Triclinic Nb2MoO8 from first principles

The starting structure is a calculated one from the Alexandria database (agm002175922).

The geometry is from r2SCAN (our DFT code, 500 eV cutoff). Single-point runs followed with the hybrid HSE06 (our DFT code). Values from PBEsol (our DFT code) follow a separate relaxation.

Computing times, on virtual CPUs of a shared AMD EPYC server
Method | k-points | One run
r2SCAN (our DFT code) | 6×6×3 | 87 s on 1 CPU
PBEsol (our DFT code) | 6×6×3 | 56 s on 1 CPU
HSE06 (our DFT code) | 4×3×1 | 43 s on 1 CPU
MN12-SX (VASP) | 4×3×1 | not given
One run is the wall time to compute the 11-atom cell from scratch, at fixed geometry with those k-points, plus any analysis of its bands, orbitals and charges, which differs between methods.

The crystal is triclinic (P1). Its primitive cell in extended XYZ format, in Å:
11
Lattice="0.0084 -3.8546 -0.0007 3.9825 -0.0019 0.0014 0.0698 -1.9252 10.0905" pbc="T T T"
O 0.314 -1.966 8.211
O 2.362 -2.126 6.376
O 0.324 -1.964 4.535
O 2.32 -1.915 2.63
O 0.244 -1.92 0.492
O 0.419 -3.993 6.374
O 0.304 -3.848 2.156
O 2.211 -3.843 0.017
Nb 3.986 -3.848 0.003
Nb 0.543 -1.919 2.651
Mo 0.652 -2.273 6.376

Nb has 6 O at 1.78 to 2.21 Å; Mo has 6 O at 1.72 to 2.28 Å.

Property | r2SCAN | HSE06 | PBEsol
Band gap (eV) | 2.33 | 3.27 | 1.85
Formation energy (eV/atom) | −2.586 | n/a | −2.441
Volume per atom (Å³) | 14.08 | n/a | 13.94
Mean static permittivity | 22.6 | n/a | 25.9
Bulk modulus (GPa) | n/a | n/a | 145
Harmonic-mean electron mass (m_e) | 1.122 | n/a | 0.911

In r2SCAN the gap is indirect; the valence edge is mainly O p; the conduction edge is mainly Nb d and Mo d. mBJ in the program VASP has no result, as it failed a test of convergence.

At 0 K, r2SCAN finds no imaginary vibration at the zone centre, though the machine-learned potential SevenNet-l3i5 finds it unstable, with imaginary vibration in a supercell of 44 atoms (down to 38i cm⁻¹).